Relaxed structures: LiAl

In LiAl, every Al atom was replaced by Ga or Cd. Each began in the structure of LiAl, and the atoms and the lattice relaxed within its symmetry.

LiGa (Fd-3m), relaxed in PBEsol (VASP):
{"group": "Fd-3m", "origin": 2, "cell": {"a": 6.151}, "sites": [["Ga", "8b", 0.125, 0.125, 0.625], ["Li", "8a", 0.125, 0.125, 0.125]]}

LiCd (Fd-3m), relaxed in PBEsol (VASP):
{"group": "Fd-3m", "origin": 2, "cell": {"a": 6.612}, "sites": [["Cd", "8b", 0.125, 0.125, 0.625], ["Li", "8a", 0.125, 0.125, 0.125]]}

LiCd (Fd-3m), held on the lattice of LiAl, relaxed in PBEsol (VASP):
{"group": "Fd-3m", "origin": 2, "cell": {"a": 6.32}, "sites": [["Cd", "8b", 0.125, 0.125, 0.625], ["Li", "8a", 0.125, 0.125, 0.125]]}
